Relaxed structures: SrBa2PbTe4

In SrBa2PbTe4, a fraction x of the Ba atoms was replaced by Cd. Every composition used one cell of 16 atoms with 4 of these sites, and the atoms and the lattice relaxed.

Sr2Ba3CdPb2Te8 (C2/m), unstable to distortion according to a learned potential, relaxed in PBEsol (Quantum ESPRESSO):
{"group": "C2/m", "cell": {"a": 16.292, "b": 9.387, "c": 9.381, "beta": 125.13}, "sites": [["Ba", "2c", 0, 0, 0.5], ["Ba", "4f", 0.25, 0.25, 0.5], ["Cd", "2d", 0, 0.5, 0.5], ["Pb", "2a", 0, 0, 0], ["Pb", "2b", 0, 0.5, 0], ["Sr", "4e", 0.25, 0.25, 0], ["Te", "4i", 0.2441, 0.5, 0.235], ["Te", "4i", 0.2484, 0.5, 0.7582], ["Te", "8j", 0.0049, 0.2659, 0.7529]]}

SrBaCdPbTe4 (P-1), unstable to distortion according to a learned potential, relaxed in PBEsol (Quantum ESPRESSO):
{"group": "P-1", "cell": {"a": 9.201, "b": 9.22, "c": 9.232, "alpha": 119.57, "beta": 119.88, "gamma": 90.08}, "sites": [["Ba", "1g", 0, 0.5, 0.5], ["Ba", "1h", 0.5, 0.5, 0.5], ["Cd", "1c", 0, 0.5, 0], ["Cd", "1e", 0.5, 0.5, 0], ["Pb", "1d", 0.5, 0, 0], ["Pb", "1f", 0.5, 0, 0.5], ["Sr", "1a", 0, 0, 0], ["Sr", "1b", 0, 0, 0.5], ["Te", "2i", 0.2487, 0.7587, 0.4942], ["Te", "2i", 0.2511, 0.2658, 0.9899], ["Te", "2i", 0.2519, 0.2396, 0.5012], ["Te", "2i", 0.2623, 0.7332, 0.0151]]}

Sr2BaCd3Pb2Te8 (C2/m), unstable to distortion according to a learned potential, relaxed in PBEsol (Quantum ESPRESSO):
{"group": "C2/m", "cell": {"a": 15.649, "b": 9.081, "c": 9.048, "beta": 125.11}, "sites": [["Ba", "2d", 0, 0.5, 0.5], ["Cd", "2c", 0, 0, 0.5], ["Cd", "4f", 0.25, 0.25, 0.5], ["Pb", "2a", 0, 0, 0], ["Pb", "2b", 0, 0.5, 0], ["Sr", "4e", 0.25, 0.25, 0], ["Te", "4i", 0.2428, 0, 0.7183], ["Te", "4i", 0.2434, 0, 0.2571], ["Te", "8j", 0.0103, 0.2361, 0.2603]]}

SrCd2PbTe4 (P2/m), relaxed in r2SCAN (VASP):
{"group": "P2/m", "cell": {"a": 7.776, "b": 4.509, "c": 7.783, "beta": 109.38}, "sites": [["Cd", "1f", 0, 0.5, 0.5], ["Cd", "1g", 0.5, 0, 0.5], ["Pb", "1e", 0.5, 0.5, 0], ["Sr", "1a", 0, 0, 0], ["Te", "2m", 0.247, 0, 0.725], ["Te", "2n", 0.2613, 0.5, 0.2745]]}

SrCd2PbTe4 (P2/m), relaxed in PBEsol (Quantum ESPRESSO):
{"group": "P2/m", "cell": {"a": 7.656, "b": 4.452, "c": 7.671, "beta": 109.42}, "sites": [["Cd", "1e", 0.5, 0.5, 0], ["Cd", "1g", 0.5, 0, 0.5], ["Pb", "1f", 0, 0.5, 0.5], ["Sr", "1a", 0, 0, 0], ["Te", "2m", 0.2762, 0, 0.7529], ["Te", "2n", 0.2755, 0.5, 0.262]]}
